Relaxed structures: Hf3SiO8

The Si and Hf atoms of Hf3SiO8 were arranged in different patterns on the sites that they share. All patterns used one cell of 24 atoms with 8 of these sites, and the atoms and the lattice relaxed.

Hf3SiO8 (Immm), Immm order, relaxed in r2SCAN (VASP):
{"group": "Immm", "cell": {"a": 6.175, "b": 6.563, "c": 6.627}, "sites": [["Hf", "2b", 0, 0.5, 0.5], ["Hf", "4f", 0.2495, 0.5, 0], ["O", "4i", 0, 0, 0.2892], ["O", "4j", 0, 0.5, 0.1987], ["O", "8n", 0.2174, 0.1836, 0], ["Si", "2a", 0, 0, 0]]}

Hf3SiO8 (Immm), Immm order, relaxed in PBE (SIESTA):
{"group": "Immm", "cell": {"a": 6.251, "b": 6.639, "c": 6.699}, "sites": [["Hf", "2b", 0, 0.5, 0.5], ["Hf", "4f", 0.2492, 0.5, 0], ["O", "4i", 0, 0, 0.291], ["O", "4j", 0, 0.5, 0.1986], ["O", "8n", 0.2178, 0.1837, 0], ["Si", "2a", 0, 0, 0]]}

Hf3SiO8 (Cmmm), Pmmm order, relaxed in r2SCAN (VASP):
{"group": "Cmmm", "cell": {"a": 6.579, "b": 6.589, "c": 6.177}, "sites": [["Hf", "2c", 0, 0.5, 0.5], ["Hf", "4k", 0, 0, 0.2397], ["O", "4i", 0, 0.2196, 0], ["O", "4j", 0, 0.1928, 0.5], ["O", "8o", 0.1843, 0.5, 0.2205], ["Si", "2b", 0, 0.5, 0]]}

Hf3SiO8 (Cmmm), Pmmm order, relaxed in PBE (SIESTA):
{"group": "Cmmm", "cell": {"a": 6.656, "b": 6.659, "c": 6.254}, "sites": [["Hf", "2c", 0, 0.5, 0.5], ["Hf", "4k", 0, 0, 0.2395], ["O", "4i", 0, 0.218, 0], ["O", "4j", 0, 0.1925, 0.5], ["O", "8o", 0.1843, 0.5, 0.221], ["Si", "2b", 0, 0.5, 0]]}
